Relaxed structures: CsMnVCl6

One point defect at a time was put into CsMnVCl6: V interstitial; Cu interstitial. The perfect cell has 27 atoms. Its lattice was held, and the atoms relaxed.

CsMnVCl6 (P312), spin-polarized, relaxed in r2SCAN:
{"group": "P312", "cell": {"a": 6.398, "c": 7.865}, "sites": [["Cl", "6l", 0.3758, 0.0143, 0.324], ["Cs", "1a", 0, 0, 0], ["Mn", "1d", "1/3", "2/3", 0.5], ["V", "1f", "2/3", "1/3", 0.5]]}

A neutral V interstitial in CsMnVCl6 (P312), 27-atom cell, spin-polarized, relaxed in r2SCAN:
28
Lattice="6.3978 0 7.8649 -3.1989 5.5407 7.8649 -3.1989 -5.5407 7.8649" pbc="T T T"
Cl 1.148 -1.814 5.397
Cl -1.427 -3.74 6.628
Cl -1.185 3.714 6.784
Cs 5.331 -0.248 7.723
Cs -0.274 0.25 7.812
Cl 1.529 3.306 9.668
Cl 2.415 -0.019 9.914
Cl -1.461 -1.861 10.366
Cl -1.649 1.783 10.575
V -0.198 -3.751 11.212
V 2.784 1.918 11.318
Cl -4.519 -0.044 11.542
Mn -0.328 3.655 11.467
Mn 3.09 -1.399 11.765
Mn -3.171 -1.928 12.22
V -3.225 1.788 12.439
Cl 1.166 -2.251 12.721
Cl -1.83 -3.753 13.046
Cl 1.091 2.225 12.968
Cl 3.816 0.44 13.085
Cl -1.849 0.129 13.719
V -3.331 0.133 15.691
Cs 0.949 -0.224 15.982
Cl -1.978 1.711 17.035
Cl -4.658 0.002 17.788
Cl 1.766 -3.196 18.306
Cl 1.784 3.156 18.74
Cl -2.185 0.016 20.147

A neutral V interstitial in CsMnVCl6 (P312), 27-atom cell, spin-polarized, relaxed in PBEsol:
28
Lattice="6.3162 0 7.7259 -3.1581 5.47 7.7259 -3.1581 -5.47 7.7259" pbc="T T T"
Cl 1.124 -1.777 5.324
Cl -1.389 -3.716 6.521
Cl -1.139 3.672 6.678
Cs 5.322 -0.27 7.578
Cs -0.259 0.307 7.684
Cl 1.487 3.226 9.523
Cl 2.454 0 9.686
Cl -1.445 -1.843 10.146
Cl -1.638 1.776 10.405
V -0.198 -3.705 10.998
V 2.733 1.879 11.135
Cl -4.459 -0.043 11.336
Mn -0.328 3.608 11.303
Mn 3.042 -1.366 11.528
Mn -3.139 -1.918 11.95
V -3.193 1.769 12.239
Cl 1.137 -2.212 12.45
Cl -1.802 -3.685 12.805
Cl 1.092 2.209 12.777
Cl 3.758 0.432 12.851
Cl -1.829 0.146 13.479
V -3.287 0.133 15.413
Cs 0.854 -0.278 15.737
Cl -1.956 1.663 16.724
Cl -4.581 0.014 17.471
Cl 1.724 -3.153 17.97
Cl 1.76 3.109 18.425
Cl -2.162 0.022 19.804

A neutral Cu interstitial in CsMnVCl6 (P312), 27-atom cell, spin-polarized, relaxed in r2SCAN:
28
Lattice="6.3978 0 7.8649 -3.1989 5.5407 7.8649 -3.1989 -5.5407 7.8649" pbc="T T T"
Cl -1.055 1.817 2.774
Cu 0.344 0.33 3.932
Cl 0.932 -1.624 5.091
Cl -1.982 -3.416 5.277
Cl -2.047 3.558 5.382
Cs -0.041 0.045 7.987
Cl -0.913 -5.321 10.319
Cl -1.255 2.187 10.348
Cl 1.907 -3.397 10.352
Cl -4.043 0.145 10.395
Cl 2.224 3.561 10.377
Cl -1.178 -1.945 10.489
Cl 2.334 0.19 10.453
V -3.241 2.012 11.722
Mn 0.099 3.779 11.676
V 0.015 -3.553 11.797
Mn 3.148 -1.744 11.797
Mn -3.19 -1.606 11.918
V 3.207 1.925 11.873
Cl 0.811 -5.39 13.106
Cl 1.096 -1.993 13.243
Cl -2.316 0.343 13.218
Cl 1.188 2.165 13.199
Cl -1.98 -3.473 13.275
Cl 3.982 0.131 13.312
Cs 3.103 -5.401 15.607
Cs 0.061 0.167 15.73
Cl 1.99 3.581 18.148

A neutral Cu interstitial in CsMnVCl6 (P312), 27-atom cell, spin-polarized, relaxed in PBEsol:
28
Lattice="6.3162 0 7.7259 -3.1581 5.47 7.7259 -3.1581 -5.47 7.7259" pbc="T T T"
Cl -1.032 1.755 2.77
Cu 0.553 0.449 3.863
Cl 0.891 -1.576 4.956
Cl 3.977 0.111 5.121
Cl -1.973 -3.384 5.167
Cl -2.014 3.507 5.299
Cs -0.052 0.011 7.847
Cl -0.865 -5.239 10.076
Cl 1.853 -3.33 10.161
Cl -4.003 0.149 10.206
Cl -1.241 2.168 10.153
Cl 2.212 3.494 10.199
Cl -1.186 -1.886 10.331
Cl 2.286 0.179 10.285
V -3.22 2.007 11.491
Mn 0.11 3.706 11.463
V -0.023 -3.53 11.589
Mn 3.099 -1.727 11.589
Mn -3.165 -1.562 11.715
V 3.174 1.873 11.687
Cl 1.088 -2.004 13.017
Cl -2.297 0.363 12.979
Cl 1.173 2.124 12.971
Cl -1.924 -3.404 13.101
Cl 3.899 0.107 13.106
Cs 3.029 -5.325 15.331
Cs 0.04 0.153 15.452
Cl 1.929 3.518 17.797
